Relaxed structures: MgCdAl4O8

One point defect at a time was put into MgCdAl4O8: O vacancy (next to 3 Al and 1 Mg); Al vacancy; Mg-on-Al antisite. The perfect cell has 28 atoms. Its lattice was held, and the atoms relaxed.

A neutral O vacancy (next to 3 Al and 1 Mg) in MgCdAl4O8 (F-43m), 28-atom cell, relaxed in r2SCAN (VASP):
27
Lattice="0 -4.1222 -4.1222 0 -4.1222 4.1222 -8.2445 0 0" pbc="T T T"
Al -1.021 -3.1 -3.08
O -2.916 -2.951 -2.905
O -7.059 -5.315 -1.218
O -1.194 -2.94 -1.182
O -2.916 -1.217 -1.171
Al -5.168 -5.146 -1.052
Al -3.087 -3.106 -1.016
Al -1.021 -1.042 -1.022
O -3.229 -5.052 -0.887
O -5.041 -3.222 -0.901
Cd -8.229 -4.136 0.014
O -7.329 -7.321 0.91
O -3.229 -3.235 0.93
O -0.912 -0.916 0.916
Al -5.168 -3.07 1.023
Al -7.214 -1.017 1.017
Al -3.084 -5.173 1.051
O -1.202 -5.328 1.206
O -7.059 -2.904 1.192
O -5.313 -1.185 1.185
Mg -6.119 -6.116 1.994
Mg -2.063 -2.065 2.065
O -5.337 -2.914 2.914
Al -7.226 -3.086 3.086
O -7.329 -5.032 3.199
O -0.92 -3.212 3.212
Cd -4.124 -4.096 4.096

A neutral O vacancy (next to 3 Al and 1 Mg) in MgCdAl4O8 (F-43m), 28-atom cell, relaxed in PBEsol (VASP):
27
Lattice="0 -4.1306 -4.1306 0 -4.1306 4.1306 -8.2612 0 0" pbc="T T T"
Al -1.021 -3.108 -3.088
O -2.925 -2.96 -2.914
O -7.076 -5.324 -1.217
O -1.195 -2.949 -1.182
O -2.925 -1.217 -1.171
Al -5.179 -5.155 -1.054
Al -3.096 -3.114 -1.017
Al -1.021 -1.043 -1.023
O -3.237 -5.064 -0.888
O -5.053 -3.228 -0.903
Cd -8.244 -4.144 0.014
O -7.342 -7.335 0.913
O -3.237 -3.243 0.933
O -0.914 -0.919 0.919
Al -5.179 -3.077 1.024
Al -7.23 -1.017 1.017
Al -3.091 -5.184 1.053
O -1.202 -5.336 1.206
O -7.076 -2.913 1.194
O -5.322 -1.185 1.185
Mg -6.124 -6.12 1.989
Mg -2.068 -2.07 2.07
O -5.345 -2.922 2.922
Al -7.243 -3.095 3.095
O -7.342 -5.043 3.204
O -0.923 -3.219 3.219
Cd -4.134 -4.105 4.105

A neutral Mg-on-Al antisite in MgCdAl4O8 (F-43m), 28-atom cell, spin-polarized, relaxed in r2SCAN (VASP):
28
Lattice="0 -4.1222 -4.1222 0 -4.1222 4.1222 -8.2445 0 0" pbc="T T T"
O -7.322 -3.218 -3.216
Mg -6.204 -2.086 -2.036
O -1.079 -2.853 -1.269
O -7.067 -5.34 -1.197
Al -5.155 -5.162 -0.998
Mg -3.119 -3.105 -1.017
O -3.258 -5.138 -0.89
O -5.179 -3.263 -0.859
O -7.322 -0.906 -0.905
Cd -8.228 -4.082 -0.041
Cd -4.109 -0.014 0.014
O -0.916 -0.911 0.911
Al -0.999 -7.2 0.994
O -5.058 -5.074 0.952
Al -3.105 -5.125 1.003
O -3.258 -3.233 1.015
Al -5.155 -3.124 1.04
Al -7.223 -1.031 1.031
O -2.857 -7.005 1.098
O -1.16 -5.281 1.159
O -7.067 -2.925 1.218
O -5.33 -1.204 1.204
Mg -2.081 -2.074 2.074
O -2.857 -5.22 2.883
O -5.35 -2.948 2.948
Al -0.999 -5.116 3.077
Al -7.214 -3.102 3.102
O -0.877 -3.195 3.195

A neutral Mg-on-Al antisite in MgCdAl4O8 (F-43m), 28-atom cell, spin-polarized, relaxed in PBEsol (VASP):
28
Lattice="0 -4.1306 -4.1306 0 -4.1306 4.1306 -8.2612 0 0" pbc="T T T"
O -7.336 -3.224 -3.222
Mg -6.217 -2.091 -2.039
O -1.078 -2.863 -1.268
O -7.082 -5.349 -1.198
Al -5.163 -5.171 -0.997
Mg -3.124 -3.109 -1.022
O -3.264 -5.147 -0.892
O -5.189 -3.27 -0.861
O -7.336 -0.908 -0.906
Cd -8.245 -4.091 -0.04
Cd -4.118 -0.014 0.014
O -0.919 -0.913 0.913
Al -1.002 -7.216 0.995
O -5.069 -5.085 0.954
Al -3.111 -5.136 1.005
O -3.264 -3.238 1.016
Al -5.163 -3.133 1.04
Al -7.24 -1.031 1.031
O -2.866 -7.022 1.095
O -1.161 -5.29 1.16
O -7.082 -2.933 1.218
O -5.338 -1.204 1.204
Mg -2.086 -2.079 2.079
O -2.866 -5.225 2.891
O -5.358 -2.956 2.956
Al -1.002 -5.126 3.086
Al -7.231 -3.11 3.11
O -0.879 -3.2 3.2
